Relaxed structures: PtPdTe2S2

Biaxial strain was applied to PtPdTe2S2 in the (001) plane. Positive strain is tensile. Indices refer to the conventional cell of the ordered crystal (Pm). On the hexagonal axes of the simpler crystal in which Pd and Pt aren't told apart, (001) is of the type {10-10}. The atoms and the rest of the lattice relaxed, so that the only stress is the imposed one.

PtPdTe2S2 (Pm), relaxed in r2SCAN+D3(BJ) (VASP):
{"group": "Pm", "cell": {"a": 4.792, "b": 3.78, "c": 6.976, "beta": 91.69}, "sites": [["Pd", "1b", 0.028, 0.5, 0.3198], ["Pt", "1a", 0.0062, 0, 0.8361], ["S", "1a", 0.2317, 0, 0.1558], ["S", "1b", 0.2862, 0.5, 0.7204], ["Te", "1a", 0.7566, 0, 0.4913], ["Te", "1b", 0.6913, 0.5, 0.9766]]}

PtPdTe2S2 (Pm), relaxed in optB88-vdW (CP2K):
{"group": "Pm", "cell": {"a": 4.971, "b": 3.85, "c": 7.0, "beta": 91.85}, "sites": [["Pd", "1b", 0.0275, 0.5, 0.3207], ["Pt", "1a", 0.0111, 0, 0.836], ["S", "1a", 0.2363, 0, 0.159], ["S", "1b", 0.2771, 0.5, 0.7123], ["Te", "1a", 0.7489, 0, 0.491], ["Te", "1b", 0.6991, 0.5, 0.981]]}

PtPdTe2S2 (Pm), -1.6% biaxial strain in the (001) plane, relaxed in r2SCAN+D3(BJ) (VASP):
{"group": "Pm", "cell": {"a": 4.776, "b": 3.754, "c": 7.02, "beta": 91.95}, "sites": [["Pd", "1b", 0.0281, 0.5, 0.3195], ["Pt", "1a", 0.006, 0, 0.8359], ["S", "1a", 0.2316, 0, 0.1551], ["S", "1b", 0.2874, 0.5, 0.7212], ["Te", "1a", 0.7564, 0, 0.4915], ["Te", "1b", 0.6904, 0.5, 0.9767]]}

PtPdTe2S2 (Pm), -1.6% biaxial strain in the (001) plane, relaxed in rev-vdW-DF2 (VASP):
{"group": "Pm", "cell": {"a": 4.757, "b": 3.787, "c": 6.78, "beta": 91.48}, "sites": [["Pd", "1b", 0.0235, 0.5, 0.3309], ["Pt", "1a", 0.0153, 0, 0.834], ["S", "1a", 0.257, 0, 0.1637], ["S", "1b", 0.2708, 0.5, 0.6812], ["Te", "1a", 0.7239, 0, 0.4965], ["Te", "1b", 0.7096, 0.5, 0.9936]]}

PtPdTe2S2 (Pm), -1.6% biaxial strain in the (001) plane, relaxed in optB88-vdW (CP2K):
{"group": "Pm", "cell": {"a": 4.972, "b": 3.82, "c": 7.039, "beta": 92.17}, "sites": [["Pd", "1b", 0.028, 0.5, 0.3205], ["Pt", "1a", 0.0107, 0, 0.836], ["S", "1a", 0.236, 0, 0.1585], ["S", "1b", 0.2777, 0.5, 0.7134], ["Te", "1a", 0.7494, 0, 0.491], ["Te", "1b", 0.6981, 0.5, 0.9807]]}

PtPdTe2S2 (Pm), -0.8% biaxial strain in the (001) plane, relaxed in r2SCAN+D3(BJ) (VASP):
{"group": "Pm", "cell": {"a": 4.815, "b": 3.784, "c": 6.96, "beta": 91.67}, "sites": [["Pd", "1b", 0.0278, 0.5, 0.3198], ["Pt", "1a", 0.0062, 0, 0.8361], ["S", "1a", 0.2316, 0, 0.1562], ["S", "1b", 0.2856, 0.5, 0.7204], ["Te", "1a", 0.757, 0, 0.491], ["Te", "1b", 0.692, 0.5, 0.9765]]}

PtPdTe2S2 (Pm), -0.8% biaxial strain in the (001) plane, relaxed in rev-vdW-DF2 (VASP):
{"group": "Pm", "cell": {"a": 4.796, "b": 3.817, "c": 6.726, "beta": 90.88}, "sites": [["Pd", "1b", 0.0228, 0.5, 0.3315], ["Pt", "1a", 0.0157, 0, 0.8341], ["S", "1a", 0.2569, 0, 0.1633], ["S", "1b", 0.2678, 0.5, 0.678], ["Te", "1a", 0.7241, 0, 0.4975], ["Te", "1b", 0.7127, 0.5, 0.9957]]}

PtPdTe2S2 (Pm), -0.8% biaxial strain in the (001) plane, relaxed in optB88-vdW (CP2K):
{"group": "Pm", "cell": {"a": 5.012, "b": 3.851, "c": 6.94, "beta": 91.85}, "sites": [["Pd", "1b", 0.0271, 0.5, 0.3225], ["Pt", "1a", 0.0118, 0, 0.8358], ["S", "1a", 0.2387, 0, 0.1607], ["S", "1b", 0.2733, 0.5, 0.7074], ["Te", "1a", 0.7464, 0, 0.4911], ["Te", "1b", 0.7027, 0.5, 0.9826]]}

PtPdTe2S2 (Pm), +0.8% biaxial strain in the (001) plane, relaxed in r2SCAN+D3(BJ) (VASP):
{"group": "Pm", "cell": {"a": 4.892, "b": 3.845, "c": 6.602, "beta": 90.13}, "sites": [["Pd", "1b", 0.0209, 0.5, 0.3315], ["Pt", "1a", 0.0142, 0, 0.8343], ["S", "1a", 0.2523, 0, 0.1626], ["S", "1b", 0.2623, 0.5, 0.6779], ["Te", "1a", 0.7304, 0, 0.4977], ["Te", "1b", 0.72, 0.5, 0.9959]]}

PtPdTe2S2 (Pm), +0.8% biaxial strain in the (001) plane, relaxed in rev-vdW-DF2 (VASP):
{"group": "Pm", "cell": {"a": 4.873, "b": 3.879, "c": 6.633, "beta": 90.15}, "sites": [["Pd", "1b", 0.0219, 0.5, 0.668], ["Pt", "1a", 0.0157, 0, 0.1658], ["S", "1a", 0.2551, 0, 0.8373], ["S", "1b", 0.2634, 0.5, 0.3249], ["Te", "1a", 0.7263, 0, 0.5016], ["Te", "1b", 0.7175, 0.5, 0.0024]]}

PtPdTe2S2 (Pm), +0.8% biaxial strain in the (001) plane, relaxed in optB88-vdW (CP2K):
{"group": "Pm", "cell": {"a": 5.092, "b": 3.913, "c": 6.706, "beta": 90.2}, "sites": [["Pd", "1b", 0.0229, 0.5, 0.6681], ["Pt", "1a", 0.0171, 0, 0.1656], ["S", "1a", 0.2489, 0, 0.839], ["S", "1b", 0.2551, 0.5, 0.3249], ["Te", "1a", 0.7321, 0, 0.5009], ["Te", "1b", 0.7238, 0.5, 0.0015]]}

PtPdTe2S2 (Pm), +1.6% biaxial strain in the (001) plane, relaxed in r2SCAN+D3(BJ) (VASP) (doubtful):
{"group": "Pm", "cell": {"a": 4.93, "b": 3.876, "c": 6.56, "beta": 90.47}, "sites": [["Pd", "1b", 0.0204, 0.5, 0.668], ["Pt", "1a", 0.0143, 0, 0.1656], ["S", "1a", 0.2513, 0, 0.8381], ["S", "1b", 0.2594, 0.5, 0.3245], ["Te", "1a", 0.7314, 0, 0.5013], ["Te", "1b", 0.7232, 0.5, 0.0024]]}

PtPdTe2S2 (Pm), +1.6% biaxial strain in the (001) plane, relaxed in rev-vdW-DF2 (VASP):
{"group": "Pm", "cell": {"a": 4.911, "b": 3.91, "c": 6.59, "beta": 90.64}, "sites": [["Pd", "1b", 0.0216, 0.5, 0.6678], ["Pt", "1a", 0.0156, 0, 0.1657], ["S", "1a", 0.254, 0, 0.8376], ["S", "1b", 0.2614, 0.5, 0.326], ["Te", "1a", 0.7277, 0, 0.5013], ["Te", "1b", 0.7197, 0.5, 0.0017]]}

PtPdTe2S2 (Pm), +1.6% biaxial strain in the (001) plane, relaxed in optB88-vdW (CP2K):
{"group": "Pm", "cell": {"a": 5.132, "b": 3.944, "c": 6.666, "beta": 90.73}, "sites": [["Pd", "1b", 0.0226, 0.5, 0.6679], ["Pt", "1a", 0.0171, 0, 0.1655], ["S", "1a", 0.2476, 0, 0.8395], ["S", "1b", 0.253, 0.5, 0.3262], ["Te", "1a", 0.7337, 0, 0.5003], ["Te", "1b", 0.7262, 0.5, 0.0006]]}

PtPdTe2S2 (Pm), +1.6% biaxial strain in the (001) plane, other dimensions held, relaxed in r2SCAN+D3(BJ) (VASP):
{"group": "Pm", "cell": {"a": 4.93, "b": 3.876, "c": 6.65, "beta": 90.78}, "sites": [["Pd", "1b", 0.021, 0.5, 0.331], ["Pt", "1a", 0.0133, 0, 0.8347], ["S", "1a", 0.2474, 0, 0.1643], ["S", "1b", 0.2597, 0.5, 0.6824], ["Te", "1a", 0.736, 0, 0.4953], ["Te", "1b", 0.7226, 0.5, 0.9924]]}

PtPdTe2S2 (Pm), +1.6% biaxial strain in the (001) plane, other dimensions held, relaxed in rev-vdW-DF2 (VASP):
{"group": "Pm", "cell": {"a": 4.912, "b": 3.91, "c": 6.679, "beta": 90.38}, "sites": [["Pd", "1b", 0.0217, 0.5, 0.3318], ["Pt", "1a", 0.015, 0, 0.8345], ["S", "1a", 0.2512, 0, 0.1638], ["S", "1b", 0.2603, 0.5, 0.6779], ["Te", "1a", 0.731, 0, 0.4967], ["Te", "1b", 0.7208, 0.5, 0.9952]]}

PtPdTe2S2 (Pm), +1.6% biaxial strain in the (001) plane, other dimensions held, relaxed in optB88-vdW (CP2K):
{"group": "Pm", "cell": {"a": 5.132, "b": 3.944, "c": 6.752, "beta": 90.44}, "sites": [["Pd", "1b", 0.0228, 0.5, 0.3316], ["Pt", "1a", 0.0164, 0, 0.8348], ["S", "1a", 0.245, 0, 0.1626], ["S", "1b", 0.2521, 0.5, 0.6785], ["Te", "1a", 0.7368, 0, 0.4969], ["Te", "1b", 0.7269, 0.5, 0.9956]]}
